Relaxed structures: SnPbGe2

Films of SnPbGe2 with (11-20) faces were cut to different thicknesses. Each has the bulk's composition, and bare surfaces. The in-plane lattice was held at the bulk's, and all atoms relaxed.

The (11-20) surface of SnPbGe2 (P3m1), 4.5 Å film, relaxed in PBE (GPAW):
8
Lattice="7.3221 0 0 0 7.7042 0 0 0 15.2304" pbc="T T F"
Ge 0.203 1.484 6.137
Ge 3.762 3.657 6.227
Sn 2.583 1.511 7.328
Pb 6.266 3.621 7.366
Sn 2.583 5.363 7.902
Pb 6.266 7.473 7.864
Ge 3.762 7.509 9.004
Ge 0.203 5.336 9.094

The (11-20) surface of SnPbGe2 (P3m1), 6.7 Å film, relaxed in PBE (GPAW):
12
Lattice="7.3221 0 0 0 7.7042 0 0 0 17.4607" pbc="T T F"
Ge 0.109 1.086 6.113
Ge 3.566 4.038 6.187
Pb 6.224 3.494 6.891
Sn 2.588 1.654 7.043
Pb 6.61 0.285 8.73
Sn 2.887 4.888 8.73
Ge 0.171 5.207 8.73
Ge 3.798 7.599 8.73
Sn 2.588 1.654 10.418
Pb 6.224 3.494 10.569
Ge 0.109 1.086 11.348
Ge 3.566 4.038 11.273

The (11-20) surface of SnPbGe2 (P3m1), 8.9 Å film, relaxed in PBE (GPAW):
16
Lattice="7.3221 0 0 0 7.7042 0 0 0 19.6911" pbc="T T F"
Ge 0.099 1.112 6.161
Ge 3.599 3.98 6.285
Pb 6.213 3.439 6.986
Sn 2.527 1.677 7.12
Pb 6.512 0.141 8.681
Sn 2.828 5.049 8.703
Ge 0.127 5.214 8.669
Ge 3.722 7.637 8.737
Sn 2.828 1.197 10.988
Ge 0.127 1.362 11.022
Ge 3.722 3.785 10.954
Pb 6.512 3.993 11.01
Sn 2.527 5.529 12.571
Pb 6.213 7.291 12.705
Ge 3.599 0.128 13.406
Ge 0.099 4.964 13.53
